Orthorhombic HgGeSe from first principles

HgGeSe was modelled from HgGeS (P21/m) by replacing S by Se.

We optimised the atoms and lattice with plane-wave PBEsol in GPAW, keeping the symmetry. For comparison we relaxed it with the machine-learned potential PET-OMAD-S+D3(BJ), r2SCAN (VASP) and optPBE-vdW (VASP).

Computing times, on virtual CPUs of a shared Intel Xeon server
Method | k-points | One run
PBEsol (GPAW) | 5×7×4 | 2.4 min on 2 CPUs
optPBE-vdW (VASP) | 5×7×4 | not given
r2SCAN (VASP) | 5×7×4 | not given
HSE06 (VASP) | 3×4×2 | not given
PET-OMAD-S+D3(BJ) | n/a | under 1 s on 1 CPU
One run is the wall time to compute the 6-atom cell from scratch, at fixed geometry with those k-points, plus any analysis of its bands, orbitals and charges, which differs between methods.

A machine-learned potential finds that this structure, once disturbed, distorts and gains at least 6 meV per atom. Spin-orbit coupling is left out of the properties listed below, though the crystal holds Hg. optPBE-vdW is a nonlocal van der Waals functional whose exchange was fitted to molecular dimers. optPBE-vdW typically makes a semiconductor's gap 1.0 eV too narrow.

Property | Method and value
Band gap (eV) | PBEsol gives 0.00, r2SCAN gives 0.29, optPBE-vdW gives 0.61
Formation energy (eV/atom) | PBEsol gives −0.106, PET-OMAD-S+D3(BJ) gives −0.103, r2SCAN gives −0.089, optPBE-vdW gives −0.146
Volume per atom (Å³) | PBEsol gives 24.51, PET-OMAD-S+D3(BJ) gives 22.55, r2SCAN gives 27.46, optPBE-vdW gives 29.43

It has no band gap in PBEsol. The hybrid B1WC in the program VASP has no result, as it ends with partly filled bands, in which exact exchange at long range can trap a run.

At 0 K, PET-OMAD-S+D3(BJ) finds it unstable against strain.

The crystal is orthorhombic (Pmmn). Its primitive cell in extended XYZ format, in Å:
6
Lattice="5.505 0 0.3141 0 3.7341 0 -0.4069 0 7.1305" pbc="T T T"
Se 1.02 2.801 6.327
Se 4.078 0.934 1.118
Ge 3.773 2.801 6.467
Ge 1.325 0.934 0.977
Hg 1.192 2.801 3.301
Hg 3.906 0.934 4.144

Hg has 2 Ge at 2.98 and 1 Se at 3.03 Å.